Relaxed structures: AlP

A uniaxial stress strained AlP along [001]. Positive strain is tensile. The atoms and the rest of the lattice relaxed, so that the only stress is the imposed one.

AlP (F-43m), relaxed in r2SCAN+D4 (VASP):
{"group": "F-43m", "cell": {"a": 5.456}, "sites": [["Al", "4a", 0, 0, 0], ["P", "4c", 0.25, 0.25, 0.25]]}

AlP (F-43m), +0.8% uniaxial strain along [001], relaxed in PBEsol (Quantum ESPRESSO):
{"group": "I-4m2", "cell": {"a": 3.856, "c": 5.511}, "sites": [["Al", "2a", 0, 0, 0], ["P", "2c", 0, 0.5, 0.25]]}

AlP (F-43m), +0.8% uniaxial strain along [001], relaxed in LDA (GPAW):
{"group": "I-4m2", "cell": {"a": 3.834, "c": 5.48}, "sites": [["Al", "2a", 0, 0, 0], ["P", "2c", 0, 0.5, 0.25]]}

AlP (F-43m), +0.8% uniaxial strain along [001], relaxed in r2SCAN+D4 (VASP):
{"group": "I-4m2", "cell": {"a": 3.848, "c": 5.499}, "sites": [["Al", "2a", 0, 0, 0], ["P", "2c", 0, 0.5, 0.25]]}

AlP (F-43m), +1.6% uniaxial strain along [001], relaxed in PBEsol (Quantum ESPRESSO):
{"group": "I-4m2", "cell": {"a": 3.846, "c": 5.555}, "sites": [["Al", "2a", 0, 0, 0], ["P", "2c", 0, 0.5, 0.25]]}

AlP (F-43m), +1.6% uniaxial strain along [001], relaxed in LDA (GPAW):
{"group": "I-4m2", "cell": {"a": 3.824, "c": 5.524}, "sites": [["Al", "2a", 0, 0, 0], ["P", "2c", 0, 0.5, 0.25]]}

AlP (F-43m), +1.6% uniaxial strain along [001], relaxed in r2SCAN+D4 (VASP):
{"group": "I-4m2", "cell": {"a": 3.838, "c": 5.543}, "sites": [["Al", "2a", 0, 0, 0], ["P", "2c", 0, 0.5, 0.25]]}

AlP (F-43m), +2.4% uniaxial strain along [001], relaxed in PBEsol (Quantum ESPRESSO):
{"group": "I-4m2", "cell": {"a": 3.836, "c": 5.599}, "sites": [["Al", "2a", 0, 0, 0], ["P", "2c", 0, 0.5, 0.25]]}

AlP (F-43m), +2.4% uniaxial strain along [001], relaxed in LDA (GPAW):
{"group": "I-4m2", "cell": {"a": 3.814, "c": 5.567}, "sites": [["Al", "2a", 0, 0, 0], ["P", "2c", 0, 0.5, 0.25]]}

AlP (F-43m), +2.4% uniaxial strain along [001], relaxed in r2SCAN+D4 (VASP):
{"group": "I-4m2", "cell": {"a": 3.828, "c": 5.587}, "sites": [["Al", "2a", 0, 0, 0], ["P", "2c", 0, 0.5, 0.25]]}

AlP (F-43m), +2.4% uniaxial strain along [001], other dimensions held, relaxed in PBEsol (Quantum ESPRESSO):
{"group": "I-4m2", "cell": {"a": 3.866, "c": 5.599}, "sites": [["Al", "2a", 0, 0, 0], ["P", "2c", 0, 0.5, 0.25]]}

AlP (F-43m), +2.4% uniaxial strain along [001], other dimensions held, relaxed in LDA (GPAW):
{"group": "I-4m2", "cell": {"a": 3.844, "c": 5.567}, "sites": [["Al", "2a", 0, 0, 0], ["P", "2c", 0, 0.5, 0.25]]}

AlP (F-43m), +2.4% uniaxial strain along [001], other dimensions held, relaxed in r2SCAN+D4 (VASP):
{"group": "I-4m2", "cell": {"a": 3.858, "c": 5.587}, "sites": [["Al", "2a", 0, 0, 0], ["P", "2c", 0, 0.5, 0.25]]}
